Relaxed structures: LiZnSb

In LiZnSb, one Zn atom in 8 was replaced by Cu or In. All runs used one cell of 24 atoms, in which the atoms and the lattice relaxed.

Cu substituting for Zn in LiZnSb (Cmc21), 1 in 8, relaxed in PBEsol (VASP):
24
Lattice="-2.1792 -3.7771 -7.0944 2.1814 3.7758 -7.0944 8.7273 -0.0035 -0.0014" pbc="T T T"
Li 0.019 -0.003 -12.961
Li 4.346 0.008 -12.966
Sb 6.544 -1.261 -11.389
Sb 2.185 -1.191 -11.361
Zn 6.544 1.278 -10.575
Cu 2.181 1.258 -10.502
Li 0.07 0.038 -9.48
Li 4.298 0.036 -9.477
Sb 4.371 -2.517 -7.85
Sb 6.545 1.249 -7.85
Sb 2.186 1.255 -7.874
Sb 0.001 -2.518 -7.847
Zn 6.539 -1.258 -6.985
Zn 2.197 -1.246 -6.985
Zn 4.358 2.497 -6.985
Zn 8.737 2.509 -7.014
Li 0.011 -0.014 -5.867
Li 4.351 0.005 -5.707
Sb 2.123 -1.296 -4.266
Sb 6.604 -1.295 -4.269
Zn 2.198 1.249 -3.476
Zn 6.525 1.247 -3.48
Li 0.001 -0.079 -2.386
Li 4.366 -0.003 -2.319
